Relaxed structures: IrNiGe4

In IrNiGe4, every Ni atom was replaced by Ru, Pd or Pt. Each began in the structure of IrNiGe4, and the atoms and the lattice relaxed within its symmetry.

IrNiGe4 (P4/mmm), relaxed in MS0 (VASP):
{"group": "P4/mmm", "cell": {"a": 4.075, "c": 5.758}, "sites": [["Ge", "4i", 0, 0.5, 0.2411], ["Ir", "1d", 0.5, 0.5, 0.5], ["Ni", "1a", 0, 0, 0]]}

IrNiGe4 (P4/mmm), relaxed in optB88-vdW (SIESTA):
{"group": "P4/mmm", "cell": {"a": 4.193, "c": 5.879}, "sites": [["Ge", "4i", 0, 0.5, 0.2395], ["Ir", "1d", 0.5, 0.5, 0.5], ["Ni", "1a", 0, 0, 0]]}

IrRuGe4 (P4/mmm), relaxed in r2SCAN (our DFT code):
{"group": "P4/mmm", "cell": {"a": 4.139, "c": 5.992}, "sites": [["Ge", "4i", 0, 0.5, 0.2474], ["Ir", "1d", 0.5, 0.5, 0.5], ["Ru", "1a", 0, 0, 0]]}

IrRuGe4 (P4/mmm), relaxed in PBEsol (our DFT code):
{"group": "P4/mmm", "cell": {"a": 4.141, "c": 5.945}, "sites": [["Ge", "4i", 0, 0.5, 0.2469], ["Ir", "1d", 0.5, 0.5, 0.5], ["Ru", "1a", 0, 0, 0]]}

IrRuGe4 (P4/mmm), relaxed in MS0 (VASP):
{"group": "P4/mmm", "cell": {"a": 4.102, "c": 5.995}, "sites": [["Ge", "4i", 0, 0.5, 0.2485], ["Ir", "1d", 0.5, 0.5, 0.5], ["Ru", "1a", 0, 0, 0]]}

IrRuGe4 (P4/mmm), relaxed in HSE06 (our DFT code):
{"group": "P4/mmm", "cell": {"a": 4.089, "c": 6.071}, "sites": [["Ge", "4i", 0, 0.5, 0.2459], ["Ir", "1d", 0.5, 0.5, 0.5], ["Ru", "1a", 0, 0, 0]]}

IrPdGe4 (P4/mmm), relaxed in PBEsol (our DFT code):
{"group": "P4/mmm", "cell": {"a": 4.233, "c": 5.82}, "sites": [["Ge", "4i", 0, 0.5, 0.2531], ["Ir", "1d", 0.5, 0.5, 0.5], ["Pd", "1a", 0, 0, 0]]}

IrPdGe4 (P4/mmm), relaxed in HSE06 (our DFT code):
{"group": "P4/mmm", "cell": {"a": 4.198, "c": 5.936}, "sites": [["Ge", "4i", 0, 0.5, 0.2551], ["Ir", "1d", 0.5, 0.5, 0.5], ["Pd", "1a", 0, 0, 0]]}

IrPtGe4 (P4/mmm), relaxed in PBEsol (our DFT code):
{"group": "P4/mmm", "cell": {"a": 4.217, "c": 5.891}, "sites": [["Ge", "4i", 0, 0.5, 0.2549], ["Ir", "1d", 0.5, 0.5, 0.5], ["Pt", "1a", 0, 0, 0]]}

IrPtGe4 (P4/mmm), relaxed in MS0 (VASP):
{"group": "P4/mmm", "cell": {"a": 4.214, "c": 5.83}, "sites": [["Ge", "4i", 0, 0.5, 0.255], ["Ir", "1d", 0.5, 0.5, 0.5], ["Pt", "1a", 0, 0, 0]]}

IrPtGe4 (P4/mmm), relaxed in HSE06 (our DFT code):
{"group": "P4/mmm", "cell": {"a": 4.193, "c": 5.965}, "sites": [["Ge", "4i", 0, 0.5, 0.2557], ["Ir", "1d", 0.5, 0.5, 0.5], ["Pt", "1a", 0, 0, 0]]}

IrPtGe4 (P4/mmm), relaxed in optB88-vdW (SIESTA):
{"group": "P4/mmm", "cell": {"a": 4.305, "c": 6.013}, "sites": [["Ge", "4i", 0, 0.5, 0.2556], ["Ir", "1d", 0.5, 0.5, 0.5], ["Pt", "1a", 0, 0, 0]]}

IrPdGe4 (P4/mmm), held on the lattice of IrNiGe4, relaxed in r2SCAN (our DFT code):
{"group": "P4/mmm", "cell": {"a": 4.106, "c": 5.763}, "sites": [["Ge", "4i", 0, 0.5, 0.2519], ["Ir", "1d", 0.5, 0.5, 0.5], ["Pd", "1a", 0, 0, 0]]}

IrPdGe4 (P4/mmm), held on the lattice of IrNiGe4, relaxed in PBEsol (our DFT code):
{"group": "P4/mmm", "cell": {"a": 4.096, "c": 5.758}, "sites": [["Ge", "4i", 0, 0.5, 0.2514], ["Ir", "1d", 0.5, 0.5, 0.5], ["Pd", "1a", 0, 0, 0]]}

IrPdGe4 (P4/mmm), held on the lattice of IrNiGe4, relaxed in MS0 (VASP):
{"group": "P4/mmm", "cell": {"a": 4.075, "c": 5.756}, "sites": [["Ge", "4i", 0, 0.5, 0.2532], ["Ir", "1d", 0.5, 0.5, 0.5], ["Pd", "1a", 0, 0, 0]]}

IrPdGe4 (P4/mmm), held on the lattice of IrNiGe4, relaxed in HSE06 (our DFT code):
{"group": "P4/mmm", "cell": {"a": 4.111, "c": 5.721}, "sites": [["Ge", "4i", 0, 0.5, 0.2523], ["Ir", "1d", 0.5, 0.5, 0.5], ["Pd", "1a", 0, 0, 0]]}
